Relaxed structures: GeSi3C3Sn

One point defect at a time was put into GeSi3C3Sn: Si vacancy (site 3 of 3); H interstitial. The perfect cell has 32 atoms. Its lattice was held, and the atoms relaxed.

A neutral Si vacancy (site 3 of 3) in GeSi3C3Sn (R3m), 32-atom cell, relaxed in PBEsol:
{"group": "R3m", "cell": {"a": 6.692, "c": 34.232}, "sites": [["C", "3a", 0, 0, 0.2474], ["C", "3a", 0, 0, 0.5108], ["C", "3a", 0, 0, 0.9857], ["C", "9b", 0.0023, 0.5011, 0.9852], ["C", "9b", 0.1678, 0.3357, 0.8419], ["C", "9b", 0.1681, 0.3362, 0.5806], ["Ge", "3a", 0, 0, 0.7525], ["Ge", "9b", 0.2007, 0.4014, 0.0883], ["Si", "3a", 0, 0, 0.1925], ["Si", "3a", 0, 0, 0.9311], ["Si", "9b", 0.0139, 0.5069, 0.1916], ["Si", "9b", 0.1671, 0.3342, 0.2642], ["Si", "9b", 0.1748, 0.3496, 0.7875], ["Sn", "3a", 0, 0, 0.6751], ["Sn", "9b", 0.001, 0.5005, 0.6775]]}

A neutral H interstitial in GeSi3C3Sn (R3m), 32-atom cell, relaxed in PBEsol:
33
Lattice="6.6923 0 0 3.3462 5.7957 0 -3.3462 -1.9319 11.4107" pbc="T T T"
Sn 1.673 1.032 0.315
Sn 3.35 3.938 0.278
Sn 6.688 3.938 0.278
Sn 5.019 1.038 0.363
Ge 1.673 1.099 2.917
Ge 3.4 3.917 2.859
Ge 6.639 3.917 2.859
Ge 5.019 0.843 2.982
Si 5.019 4.938 4.115
Si 3.383 2.002 4.153
Si 6.655 2.002 4.153
Si 8.365 4.606 4.218
H 1.673 2.976 4.634
C 1.673 -0.895 6
C 3.386 1.984 6.037
C 6.652 1.984 6.037
C -1.673 -0.846 6.06
Si 1.673 2.966 6.536
Si -0.016 0.08 6.592
Si 3.362 0.08 6.592
Si 5.019 2.956 6.595
C 1.673 2.962 8.45
C 0.004 0.069 8.47
C 3.342 0.069 8.47
C 5.019 2.974 8.476
Si 1.673 1.035 9.029
Si 5.019 1.034 9.038
Si 3.341 3.934 9.032
Si 6.697 3.934 9.032
C 1.673 1.023 10.887
C 5.019 1.03 10.893
C 3.353 3.946 10.892
C 6.685 3.946 10.892
